Monoclinic VH4O2Cl2 from first principles

The starting structure is a calculated one from the Alexandria database (agm002374185).

We optimised the atoms and lattice with plane-wave r2SCAN in our DFT code, keeping the symmetry. For comparison we relaxed it with the hybrid HSE06 (our DFT code) and PBEsol (our DFT code).

Computing times, on virtual CPUs of a shared Intel Xeon server
Method | k-points | One run
r2SCAN (our DFT code) | 4×4×7 | 2 min on 1 CPU
r2SCAN (VASP) | 4×4×7 | not given
PBEsol (our DFT code) | 4×4×7 | 82 s on 1 CPU
rMS-RPBEl (VASP) | 4×4×7 | not given
r2SCAN+D3(BJ) (our DFT code) | 4×4×7 | 89 s on 1 CPU
HSE06 (our DFT code) | 4×4×7 | 4 min on 2 CPUs
RS-DDH (VASP) | 3×3×4 | not given
PBEsol+DMFT (w2dynamics) | 10×6×6 | not given
One run is the wall time to compute the 9-atom cell from scratch, at fixed geometry with those k-points, plus any analysis of its bands, orbitals and charges, which differs between methods. One run of RS-DDH (VASP) leaves out the run for its permittivity. DMFT's k-points and times are for primitive cells, which can have fewer atoms, and one run covers its bands and all the iterations of its loop.

Bulk VH4O2Cl2 was computed with parallel spins. At its relaxed geometry under PBEsol, the lower of two antiparallel starts ends about 40 meV per magnetic atom lower, so the moment, gap and stability given are not the ground state's.

The crystal is monoclinic (C2/m). Its primitive cell in extended XYZ format, in Å:
9
Lattice="3.6182 -4.3928 0.1136 3.6182 4.3928 0.1136 -0.683 0 3.5635" pbc="T T T"
H 4.127 -1.701 0.706
H 2.426 1.701 3.084
H 2.426 -1.701 3.084
H 4.127 1.701 0.706
O 3.618 -2.279 0.114
O 3.618 2.279 0.114
Cl 1.346 0 2.083
Cl 5.208 0 1.708
V 0 0 0

Band gap (eV): r2SCAN gives 2.12, HSE06 gives 3.79, PBEsol gives 0.86
Formation energy (eV/atom): r2SCAN gives −1.289, HSE06 gives −1.358, PBEsol gives −1.133
Spin moment per atom (μB): r2SCAN gives 0.33, HSE06 gives 0.33, PBEsol gives 0.33
Volume per atom (Å³): r2SCAN gives 12.66, HSE06 gives 13.61, PBEsol gives 12.33
Harmonic-mean hole mass (m_e): r2SCAN gives 3.96, PBEsol gives 3.42

In r2SCAN the valence edge is mainly V d; the conduction edge is mainly V d. The hybrid RS-DDH in the program VASP disagrees on the band gap, giving 5.17 eV. Dynamical mean-field theory (PBEsol+DMFT in w2dynamics; U = 5.8 eV and J = 0.64 eV on V d; a static U of 4 eV on Cl p and 8 eV on O p) describes the paramagnet at 600 K. Such results depend on U and J, and a gap is typically 0.6 eV off. The paramagnet is an insulator, whose states are 91% V d just below the gap and 84% just above. It has a gap of about 3.6 eV and unscreened d moments of up to 3.0 μB.

At 0 K, r2SCAN finds it unstable in this magnetic order, though HSE06 finds no imaginary vibration at the zone centre.